Relaxed structures: C2BiO3

In C2BiO3, a fraction x of the Bi atoms was replaced by Sb. Every composition used one cell of 12 atoms with 2 of these sites, and the atoms and the lattice relaxed.

C4BiSbO6 (Cm), relaxed in rVV10:
{"group": "Cm", "cell": {"a": 9.683, "b": 7.908, "c": 4.328, "beta": 95.1}, "sites": [["Bi", "2a", 0.3521, 0.5, 0.6998], ["C", "4b", 0.0564, 0.4068, 0.1312], ["C", "4b", 0.4435, 0.0932, 0.8789], ["O", "2a", 0.078, 0, 0.7439], ["O", "2a", 0.4301, 0.5, 0.2179], ["O", "4b", 0.131, 0.3042, 0.2968], ["O", "4b", 0.3689, 0.195, 0.7139], ["Sb", "2a", 0.1403, 0, 0.2968]]}

C4BiSbO6 (Cm), relaxed in r2SCAN+D3(BJ):
{"group": "Cm", "cell": {"a": 9.715, "b": 7.795, "c": 4.248, "beta": 93.7}, "sites": [["Bi", "2a", 0.3555, 0.5, 0.7065], ["C", "4b", 0.0555, 0.4058, 0.1318], ["C", "4b", 0.4441, 0.094, 0.8813], ["O", "2a", 0.0753, 0, 0.7365], ["O", "2a", 0.4332, 0.5, 0.2185], ["O", "4b", 0.128, 0.3009, 0.2931], ["O", "4b", 0.3715, 0.1973, 0.7197], ["Sb", "2a", 0.1378, 0, 0.2866]]}

C2SbO3 (C2/m), relaxed in rVV10 (doubtful: it relaxed to a cell whose proportions differ from the given one's by over 8%):
{"group": "C2/m", "cell": {"a": 9.832, "b": 7.798, "c": 4.204, "beta": 92.85}, "sites": [["C", "8j", 0.0557, 0.4056, 0.1236], ["O", "4i", 0.0702, 0, 0.7582], ["O", "8j", 0.1287, 0.3005, 0.285], ["Sb", "4i", 0.1391, 0, 0.2772]]}

C2SbO3 (C2/m), relaxed in r2SCAN+D3(BJ):
{"group": "C2/m", "cell": {"a": 9.979, "b": 7.67, "c": 4.109, "beta": 90.92}, "sites": [["C", "8j", 0.0541, 0.4045, 0.1224], ["O", "4i", 0.067, 0, 0.753], ["O", "8j", 0.1236, 0.2969, 0.2796], ["Sb", "4i", 0.1352, 0, 0.2635]]}
